Computed properties of Fe4AlGaB4 (C2/m)

This crystal was derived from Fe2AlB2 (Cmmm) by replacing 50% of the Al by Ga in an ordered pattern.

r2SCAN: meta-GGA DFT (our DFT code), gave the structure
HSE06: hybrid DFT (our DFT code), relaxed for itself
PBEsol: plane-wave DFT (our DFT code), relaxed for itself

Computing times, on virtual CPUs of a shared AMD EPYC server
Method | k-points | One run
r2SCAN (our DFT code) | 8×8×6 | 2 min on 1 CPU
PBEsol (our DFT code) | 8×8×6 | 88 s on 1 CPU
r2SCAN+SOC (VASP) | 8×8×6 | not given
TPSS (VASP) | 8×8×6 | not given
HSE06 (our DFT code) | 8×8×6 | 1.7 min on 8 CPUs
PBEsol+DMFT (w2dynamics) | 8×8×6 | not given
One run is the wall time to compute the 10-atom cell from scratch, at fixed geometry with those k-points, plus any analysis of its bands, orbitals and charges, which differs between methods. DMFT's k-points and times are for primitive cells, which can have fewer atoms, and one run covers its bands and all the iterations of its loop.

r2SCAN tends to overstate a metal's moments. HSE06 tends to make a metal's bands too wide and its moments too large, so a GGA is often nearer to measurement. Bulk Fe4AlGaB4 was computed with parallel spins. At its relaxed geometry under PBEsol, one antiparallel start ends within 15 meV per magnetic atom, so the true order is left open. That test may not hold for r2SCAN, which finds much larger moments.

The crystal is monoclinic (C2/m). Its primitive cell in extended XYZ format, in Å:
10
Lattice="-2.8986 -0.0001 2.8698 2.8986 0.0001 2.8698 1.4495 5.4638 0" pbc="T T T"
B -0.002 3.219 1.435
B 0.002 3.199 4.305
B 1.448 2.264 1.435
B 1.451 2.245 4.305
Ga 1.449 0 1.435
Al -1.449 0 1.435
Fe 0 1.611 2.869
Fe 2.899 1.611 2.871
Fe 1.449 3.852 2.871
Fe -1.449 3.852 2.869

Formation energy (eV/atom): r2SCAN gives −0.229, HSE06 gives −0.074, PBEsol gives −0.385
Spin moment per atom (μB): r2SCAN gives 0.60, HSE06 gives 0.66, PBEsol gives 0.48
Volume per atom (Å³): r2SCAN gives 9.09, HSE06 gives 9.16, PBEsol gives 8.91
Bulk modulus (GPa): PBEsol gives 220

It has no band gap in r2SCAN, and the states at the Fermi level are mainly Fe d. It has none in HSE06 either. LDA in the program GPAW has no result, as it didn't converge within the allowed steps. OFR2 in the program VASP has no result, as it failed a test of convergence. Dynamical mean-field theory (PBEsol+DMFT in w2dynamics; U = 6.6 eV and J = 0.82 eV on Fe d) describes the paramagnet at 600 K. Such results depend on U and J. The paramagnet is a metal whose quasiparticles are damped, so its mass enhancement is rough. It has a mass enhancement of 2.2 and unscreened d moments of up to 0.7 μB.

At 0 K, r2SCAN finds no imaginary vibration at the zone centre.